Relaxed structures: In2Al2P3As

In In2Al2P3As, one As atom in 4 was replaced by Ge, Sn or Te. All runs used one cell of 32 atoms, in which the atoms and the lattice relaxed.

In2Al2P3As (Fmm2), relaxed in r2SCAN:
{"group": "Fmm2", "cell": {"a": 8.089, "b": 8.119, "c": 11.481}, "sites": [["Al", "8c", 0, 0.2442, 0.7481], ["As", "4a", 0, 0, 0.3637], ["In", "8d", 0.245, 0, 0.0021], ["P", "4a", 0, 0, 0.8638], ["P", "8b", 0.25, 0.25, 0.136]]}

In2Al2P3As (Fmm2), relaxed in PBEsol:
{"group": "Fmm2", "cell": {"a": 8.072, "b": 8.103, "c": 11.424}, "sites": [["Al", "8c", 0, 0.2439, 0.748], ["As", "4a", 0, 0, 0.3638], ["In", "8d", 0.2449, 0, 0.0023], ["P", "4a", 0, 0, 0.8642], ["P", "8b", 0.25, 0.25, 0.1357]]}

In2Al2P3As (Fmm2), relaxed in HISS:
{"group": "Fmm2", "cell": {"a": 8.05, "b": 8.073, "c": 11.418}, "sites": [["Al", "8c", 0, 0.2441, 0.7481], ["As", "4a", 0, 0, 0.3644], ["In", "8d", 0.245, 0, 0.0021], ["P", "4a", 0, 0, 0.8646], ["P", "8b", 0.25, 0.25, 0.1353]]}

In2Al2P3As (Fmm2), relaxed in HSE06:
{"group": "Fmm2", "cell": {"a": 8.087, "b": 8.114, "c": 11.478}, "sites": [["Al", "8c", 0, 0.244, 0.7481], ["As", "4a", 0, 0, 0.364], ["In", "8d", 0.2449, 0, 0.0022], ["P", "4a", 0, 0, 0.8641], ["P", "8b", 0.25, 0.25, 0.1357]]}

Ge substituting for As in In2Al2P3As (Fmm2), 1 in 4, relaxed in r2SCAN:
{"group": "Imm2", "cell": {"a": 8.132, "b": 16.056, "c": 11.577}, "sites": [["Al", "4c", 0.242, 0, 0.7529], ["Al", "4c", 0.2447, 0.5, 0.7506], ["Al", "8e", 0.2446, 0.2511, 0.2513], ["As", "2a", 0, 0, 0.1354], ["As", "4d", 0, 0.2494, 0.6361], ["Ge", "2b", 0, 0.5, 0.1432], ["In", "4d", 0, 0.122, 0.4968], ["In", "4d", 0, 0.13, 0.9992], ["In", "4d", 0, 0.3772, 0.4974], ["In", "4d", 0, 0.378, 0.9945], ["P", "2a", 0, 0, 0.6365], ["P", "2b", 0, 0.5, 0.636], ["P", "4d", 0, 0.2539, 0.1367], ["P", "8e", 0.2482, 0.1253, 0.8664], ["P", "8e", 0.2489, 0.1253, 0.3624]]}

Ge substituting for As in In2Al2P3As (Fmm2), 1 in 4, relaxed in PBEsol:
{"group": "Imm2", "cell": {"a": 8.113, "b": 16.013, "c": 11.527}, "sites": [["Al", "4c", 0.2415, 0, 0.753], ["Al", "4c", 0.2444, 0.5, 0.7508], ["Al", "8e", 0.2442, 0.2512, 0.2513], ["As", "2a", 0, 0, 0.1353], ["As", "4d", 0, 0.2495, 0.636], ["Ge", "2b", 0, 0.5, 0.1432], ["In", "4d", 0, 0.122, 0.4965], ["In", "4d", 0, 0.1302, 0.9995], ["In", "4d", 0, 0.3773, 0.4972], ["In", "4d", 0, 0.3781, 0.9945], ["P", "2a", 0, 0, 0.6359], ["P", "2b", 0, 0.5, 0.6356], ["P", "4d", 0, 0.2542, 0.1362], ["P", "8e", 0.248, 0.1253, 0.8667], ["P", "8e", 0.2489, 0.1254, 0.3627]]}

Sn substituting for As in In2Al2P3As (Fmm2), 1 in 4, spin-polarized, relaxed in r2SCAN:
{"group": "Imm2", "cell": {"a": 8.2, "b": 16.066, "c": 11.626}, "sites": [["Al", "4c", 0.2297, 0, 0.7602], ["Al", "4c", 0.2461, 0.5, 0.7487], ["Al", "8e", 0.244, 0.2532, 0.2505], ["As", "2a", 0, 0, 0.1351], ["As", "4d", 0, 0.2494, 0.6369], ["In", "4d", 0, 0.1224, 0.4975], ["In", "4d", 0, 0.1321, 0.0036], ["In", "4d", 0, 0.3738, 0.9815], ["In", "4d", 0, 0.3774, 0.498], ["P", "2a", 0, 0, 0.637], ["P", "2b", 0, 0.5, 0.6369], ["P", "4d", 0, 0.2582, 0.1369], ["P", "8e", 0.2439, 0.1262, 0.3589], ["P", "8e", 0.2456, 0.1261, 0.8705], ["Sn", "2b", 0, 0.5, 0.1446]]}

Sn substituting for As in In2Al2P3As (Fmm2), 1 in 4, spin-polarized, relaxed in PBEsol:
{"group": "Imm2", "cell": {"a": 8.145, "b": 16.077, "c": 11.582}, "sites": [["Al", "4c", 0.2293, 0, 0.7614], ["Al", "4c", 0.2453, 0.5, 0.7498], ["Al", "8e", 0.2436, 0.2528, 0.2503], ["As", "2a", 0, 0, 0.1354], ["As", "4d", 0, 0.2495, 0.6361], ["In", "4d", 0, 0.1228, 0.4966], ["In", "4d", 0, 0.1316, 0.0045], ["In", "4d", 0, 0.3731, 0.984], ["In", "4d", 0, 0.3776, 0.4979], ["P", "2a", 0, 0, 0.6348], ["P", "2b", 0, 0.5, 0.6361], ["P", "4d", 0, 0.2569, 0.1363], ["P", "8e", 0.2449, 0.1265, 0.3592], ["P", "8e", 0.2453, 0.1261, 0.8702], ["Sn", "2b", 0, 0.5, 0.1418]]}

Sn substituting for As in In2Al2P3As (Fmm2), 1 in 4, spin-polarized, relaxed in HISS:
{"group": "Imm2", "cell": {"a": 8.156, "b": 15.974, "c": 11.57}, "sites": [["Al", "4c", 0.2297, 0, 0.7605], ["Al", "4c", 0.2461, 0.5, 0.7487], ["Al", "8e", 0.2438, 0.2534, 0.2505], ["As", "2a", 0, 0, 0.1347], ["As", "4d", 0, 0.2495, 0.6363], ["In", "4d", 0, 0.1223, 0.498], ["In", "4d", 0, 0.1321, 0.0037], ["In", "4d", 0, 0.373, 0.9802], ["In", "4d", 0, 0.3774, 0.4979], ["P", "2a", 0, 0, 0.6368], ["P", "2b", 0, 0.5, 0.6361], ["P", "4d", 0, 0.2583, 0.1357], ["P", "8e", 0.2434, 0.1261, 0.3595], ["P", "8e", 0.2456, 0.1261, 0.8714], ["Sn", "2b", 0, 0.5, 0.1447]]}

Sn substituting for As in In2Al2P3As (Fmm2), 1 in 4, spin-polarized, relaxed in HSE06:
{"group": "Imm2", "cell": {"a": 8.199, "b": 16.043, "c": 11.631}, "sites": [["Al", "4c", 0.2294, 0, 0.7604], ["Al", "4c", 0.246, 0.5, 0.7487], ["Al", "8e", 0.2437, 0.2534, 0.2505], ["As", "2a", 0, 0, 0.135], ["As", "4d", 0, 0.2495, 0.6369], ["In", "4d", 0, 0.1223, 0.4979], ["In", "4d", 0, 0.1324, 0.0037], ["In", "4d", 0, 0.3735, 0.9802], ["In", "4d", 0, 0.3775, 0.4978], ["P", "2a", 0, 0, 0.6372], ["P", "2b", 0, 0.5, 0.6367], ["P", "4d", 0, 0.2586, 0.1362], ["P", "8e", 0.2433, 0.1262, 0.359], ["P", "8e", 0.2455, 0.1261, 0.871], ["Sn", "2b", 0, 0.5, 0.1455]]}

Te substituting for As in In2Al2P3As (Fmm2), 1 in 4, relaxed in r2SCAN:
{"group": "Imm2", "cell": {"a": 8.156, "b": 16.187, "c": 11.611}, "sites": [["Al", "4c", 0.224, 0, 0.7638], ["Al", "4c", 0.2438, 0.5, 0.7512], ["Al", "8e", 0.2433, 0.2511, 0.2515], ["As", "2a", 0, 0, 0.1379], ["As", "4d", 0, 0.2496, 0.6374], ["In", "4d", 0, 0.1232, 0.4974], ["In", "4d", 0, 0.1271, 0.9998], ["In", "4d", 0, 0.3605, 0.9829], ["In", "4d", 0, 0.3773, 0.499], ["P", "2a", 0, 0, 0.6357], ["P", "2b", 0, 0.5, 0.637], ["P", "4d", 0, 0.2504, 0.1376], ["P", "8e", 0.2454, 0.1255, 0.3609], ["P", "8e", 0.2495, 0.126, 0.8668], ["Te", "2b", 0, 0.5, 0.1344]]}

Te substituting for As in In2Al2P3As (Fmm2), 1 in 4, relaxed in PBEsol:
{"group": "Imm2", "cell": {"a": 8.144, "b": 16.149, "c": 11.548}, "sites": [["Al", "4c", 0.2238, 0, 0.7636], ["Al", "4c", 0.2435, 0.5, 0.7512], ["Al", "8e", 0.2432, 0.251, 0.2515], ["As", "2a", 0, 0, 0.1379], ["As", "4d", 0, 0.2499, 0.6374], ["In", "4d", 0, 0.1234, 0.4975], ["In", "4d", 0, 0.1272, 0.9998], ["In", "4d", 0, 0.3606, 0.9829], ["In", "4d", 0, 0.3775, 0.4988], ["P", "2a", 0, 0, 0.6346], ["P", "2b", 0, 0.5, 0.6366], ["P", "4d", 0, 0.2504, 0.1373], ["P", "8e", 0.2451, 0.1254, 0.3613], ["P", "8e", 0.2495, 0.126, 0.8671], ["Te", "2b", 0, 0.5, 0.1345]]}

Te substituting for As in In2Al2P3As (Fmm2), 1 in 4, relaxed in HSE06:
{"group": "Imm2", "cell": {"a": 8.155, "b": 16.179, "c": 11.582}, "sites": [["Al", "4c", 0.2243, 0, 0.7636], ["Al", "4c", 0.2437, 0.5, 0.7512], ["Al", "8e", 0.2434, 0.2511, 0.2514], ["As", "2a", 0, 0, 0.1374], ["As", "4d", 0, 0.2499, 0.6372], ["In", "4d", 0, 0.1235, 0.4977], ["In", "4d", 0, 0.1272, 0.9996], ["In", "4d", 0, 0.3607, 0.983], ["In", "4d", 0, 0.3776, 0.4989], ["P", "2a", 0, 0, 0.6351], ["P", "2b", 0, 0.5, 0.6368], ["P", "4d", 0, 0.2504, 0.137], ["P", "8e", 0.2455, 0.1255, 0.3615], ["P", "8e", 0.2496, 0.1259, 0.867], ["Te", "2b", 0, 0.5, 0.1342]]}
